Relaxed structures: Ta3In

Films of Ta3In with (110) faces were cut to different thicknesses. Each has the bulk's composition, and bare surfaces. The in-plane lattice was held at the bulk's, and all atoms relaxed.

Ta3In (P4/mmm), relaxed in r2SCAN+D3(BJ) (our DFT code):
{"group": "P4/mmm", "cell": {"a": 3.418, "c": 6.314}, "sites": [["In", "1b", 0, 0, 0.5], ["Ta", "1a", 0, 0, 0], ["Ta", "2h", 0.5, 0.5, 0.2317]]}

The (110) surface of Ta3In (P4/mmm), 4.8 Å film, relaxed in r2SCAN (our DFT code):
8
Lattice="6.3529 0 0 0 4.854 0 0 0 15.4104" pbc="T T F"
In 3.176 2.427 5.856
Ta 0 2.427 6.41
Ta 1.613 0 6.885
Ta 4.74 0 6.885
Ta 1.613 2.427 8.525
Ta 4.74 2.427 8.525
Ta 0 0 9
In 3.176 0 9.555

The (110) surface of Ta3In (P4/mmm), 4.8 Å film, relaxed in PBEsol (our DFT code):
8
Lattice="6.3191 0 0 0 4.8212 0 0 0 15.4104" pbc="T T F"
In 3.16 2.411 5.874
Ta 0 2.411 6.426
Ta 1.601 0 6.887
Ta 4.718 0 6.887
Ta 1.601 2.411 8.523
Ta 4.718 2.411 8.523
Ta 0 0 8.985
In 3.16 0 9.537

The (110) surface of Ta3In (P4/mmm), 4.8 Å film, relaxed in SG4 (VASP):
8
Lattice="6.3228 0 0 0 4.8285 0 0 0 15.4104" pbc="T T F"
In 3.161 2.414 5.866
Ta 0 2.414 6.421
Ta 1.607 0 6.886
Ta 4.716 0 6.886
Ta 1.607 2.414 8.524
Ta 4.716 2.414 8.524
Ta 0 0 8.99
In 3.161 0 9.545

The (110) surface of Ta3In (P4/mmm), 4.8 Å film, relaxed in r2SCAN+D3(BJ) (our DFT code):
8
Lattice="6.3134 0 0 0 4.8343 0 0 0 15.4104" pbc="T T F"
In 3.157 2.417 5.843
Ta 0 2.417 6.408
Ta 1.611 0 6.882
Ta 4.702 0 6.882
Ta 1.611 2.417 8.528
Ta 4.702 2.417 8.528
Ta 0 0 9.003
In 3.157 0 9.568

The (110) surface of Ta3In (P4/mmm), 7.2 Å film, relaxed in r2SCAN (our DFT code):
12
Lattice="6.3529 0 0 0 4.854 0 0 0 17.8207" pbc="T T F"
In 3.176 2.427 6.131
Ta 1.412 0 6.562
Ta 4.941 0 6.562
Ta 0 2.427 6.613
Ta 0 0 8.91
In 3.176 0 8.91
Ta 1.529 2.427 8.91
Ta 4.823 2.427 8.91
Ta 0 2.427 11.207
Ta 1.412 0 11.259
Ta 4.941 0 11.259
In 3.176 2.427 11.69

The (110) surface of Ta3In (P4/mmm), 7.2 Å film, relaxed in PBEsol (our DFT code):
12
Lattice="6.3191 0 0 0 4.8212 0 0 0 17.8207" pbc="T T F"
In 3.16 2.411 6.142
Ta 1.407 0 6.586
Ta 4.913 0 6.586
Ta 0 2.411 6.623
Ta 0 0 8.91
In 3.16 0 8.91
Ta 1.522 2.411 8.91
Ta 4.797 2.411 8.91
Ta 1.407 0 11.234
Ta 4.913 0 11.234
Ta 0 2.411 11.198
In 3.16 2.411 11.679

The (110) surface of Ta3In (P4/mmm), 7.2 Å film, relaxed in SG4 (VASP):
12
Lattice="6.3228 0 0 0 4.8285 0 0 0 17.8207" pbc="T T F"
In 3.161 2.414 6.145
Ta 1.411 0 6.579
Ta 4.912 0 6.579
Ta 0 2.414 6.621
Ta 0 0 8.91
In 3.161 0 8.91
Ta 1.525 2.414 8.91
Ta 4.798 2.414 8.91
Ta 1.411 0 11.241
Ta 4.912 0 11.241
Ta 0 2.414 11.2
In 3.161 2.414 11.676

The (110) surface of Ta3In (P4/mmm), 7.2 Å film, relaxed in r2SCAN+D3(BJ) (our DFT code):
12
Lattice="6.3134 0 0 0 4.8343 0 0 0 17.8207" pbc="T T F"
In 3.157 2.417 6.117
Ta 1.413 0 6.56
Ta 4.9 0 6.56
Ta 0 2.417 6.61
Ta 0 0 8.91
In 3.157 0 8.91
Ta 1.527 2.417 8.91
Ta 4.786 2.417 8.91
Ta 0 2.417 11.211
Ta 1.413 0 11.26
Ta 4.9 0 11.26
In 3.157 2.417 11.704

The (110) surface of Ta3In (P4/mmm), 9.6 Å film, relaxed in r2SCAN (our DFT code):
16
Lattice="6.3529 0 0 0 4.854 0 0 0 20.2311" pbc="T T F"
In 3.176 2.427 6.056
Ta 1.446 0 6.619
Ta 4.907 0 6.619
Ta 0 2.427 6.569
Ta 1.502 2.427 8.799
Ta 4.851 2.427 8.799
Ta 0 0 8.971
In 3.176 0 8.982
In 3.176 2.427 11.249
Ta 0 2.427 11.26
Ta 1.502 0 11.432
Ta 4.851 0 11.432
Ta 1.446 2.427 13.612
Ta 4.907 2.427 13.612
Ta 0 0 13.662
In 3.176 0 14.175

The (110) surface of Ta3In (P4/mmm), 9.6 Å film, relaxed in PBEsol (our DFT code):
16
Lattice="6.3191 0 0 0 4.8212 0 0 0 20.2311" pbc="T T F"
In 3.16 2.411 6.071
Ta 0 2.411 6.582
Ta 1.443 0 6.657
Ta 4.876 0 6.657
Ta 1.491 2.411 8.804
Ta 4.828 2.411 8.804
Ta 0 0 8.983
In 3.16 0 8.996
Ta 0 2.411 11.248
In 3.16 2.411 11.235
Ta 1.491 0 11.427
Ta 4.828 0 11.427
Ta 0 0 13.649
Ta 1.443 2.411 13.574
Ta 4.876 2.411 13.574
In 3.16 0 14.16

The (110) surface of Ta3In (P4/mmm), 9.6 Å film, relaxed in SG4 (VASP):
16
Lattice="6.3228 0 0 0 4.8285 0 0 0 20.2311" pbc="T T F"
In 3.161 2.414 6.068
Ta 1.446 0 6.649
Ta 4.876 0 6.649
Ta 0 2.414 6.577
Ta 1.496 2.414 8.803
Ta 4.827 2.414 8.803
Ta 0 0 8.982
In 3.161 0 8.994
Ta 0 2.414 11.249
In 3.161 2.414 11.237
Ta 1.496 0 11.428
Ta 4.827 0 11.428
Ta 1.446 2.414 13.582
Ta 4.876 2.414 13.582
Ta 0 0 13.654
In 3.161 0 14.163

The (110) surface of Ta3In (P4/mmm), 9.6 Å film, relaxed in r2SCAN+D3(BJ) (our DFT code):
16
Lattice="6.3134 0 0 0 4.8343 0 0 0 20.2311" pbc="T T F"
In 3.157 2.417 6.042
Ta 1.45 0 6.626
Ta 4.863 0 6.626
Ta 0 2.417 6.563
Ta 1.497 2.417 8.8
Ta 4.817 2.417 8.8
Ta 0 0 8.973
In 3.157 0 8.99
In 3.157 2.417 11.241
Ta 0 2.417 11.259
Ta 1.497 0 11.431
Ta 4.817 0 11.431
Ta 1.45 2.417 13.605
Ta 4.863 2.417 13.605
Ta 0 0 13.668
In 3.157 0 14.189

The (110) surface of Ta3In (P4/mmm), 12.1 Å film, relaxed in r2SCAN (our DFT code):
20
Lattice="6.3529 0 0 0 4.854 0 0 0 22.6415" pbc="T T F"
In 3.176 2.427 6.085
Ta 1.42 0 6.565
Ta 4.933 0 6.565
Ta 0 2.427 6.591
Ta 1.521 2.427 8.837
Ta 4.832 2.427 8.837
Ta 0 0 8.929
In 3.176 0 8.912
Ta 1.45 0 11.321
Ta 4.903 0 11.321
Ta 0 2.427 11.321
In 3.176 2.427 11.321
Ta 0 0 13.713
In 3.176 0 13.73
Ta 1.521 2.427 13.804
Ta 4.832 2.427 13.804
Ta 1.42 0 16.076
Ta 4.933 0 16.076
Ta 0 2.427 16.05
In 3.176 2.427 16.557

The (110) surface of Ta3In (P4/mmm), 12.1 Å film, relaxed in PBEsol (our DFT code):
20
Lattice="6.3191 0 0 0 4.8212 0 0 0 22.6415" pbc="T T F"
In 3.16 2.411 6.105
Ta 1.416 0 6.606
Ta 4.903 0 6.606
Ta 0 2.411 6.611
Ta 0 0 8.944
In 3.16 0 8.932
Ta 1.512 2.411 8.851
Ta 4.807 2.411 8.851
Ta 1.441 0 11.321
Ta 4.878 0 11.321
Ta 0 2.411 11.321
In 3.16 2.411 11.321
Ta 0 0 13.698
In 3.16 0 13.71
Ta 1.512 2.411 13.79
Ta 4.807 2.411 13.79
Ta 1.416 0 16.036
Ta 4.903 0 16.036
Ta 0 2.411 16.03
In 3.16 2.411 16.536

The (110) surface of Ta3In (P4/mmm), 12.1 Å film, relaxed in SG4 (VASP):
20
Lattice="6.3228 0 0 0 4.8285 0 0 0 22.6415" pbc="T T F"
In 3.161 2.414 6.107
Ta 1.421 0 6.598
Ta 4.902 0 6.598
Ta 0 2.414 6.606
Ta 1.516 2.414 8.847
Ta 4.807 2.414 8.847
Ta 0 0 8.941
In 3.161 0 8.929
Ta 1.446 0 11.321
Ta 4.877 0 11.321
Ta 0 2.414 11.321
In 3.161 2.414 11.321
Ta 0 0 13.701
In 3.161 0 13.712
Ta 1.516 2.414 13.794
Ta 4.807 2.414 13.794
Ta 1.421 0 16.043
Ta 4.902 0 16.043
Ta 0 2.414 16.036
In 3.161 2.414 16.534

The (110) surface of Ta3In (P4/mmm), 12.1 Å film, relaxed in r2SCAN+D3(BJ) (our DFT code):
20
Lattice="6.3134 0 0 0 4.8343 0 0 0 22.6415" pbc="T T F"
In 3.157 2.417 6.081
Ta 1.422 0 6.572
Ta 4.891 0 6.572
Ta 0 2.417 6.592
Ta 1.517 2.417 8.841
Ta 4.797 2.417 8.841
Ta 0 0 8.933
In 3.157 0 8.919
Ta 1.449 0 11.321
Ta 4.864 0 11.321
Ta 0 2.417 11.321
In 3.157 2.417 11.321
Ta 0 0 13.709
In 3.157 0 13.722
Ta 1.517 2.417 13.8
Ta 4.797 2.417 13.8
Ta 0 2.417 16.05
Ta 1.422 0 16.069
Ta 4.891 0 16.069
In 3.157 2.417 16.561
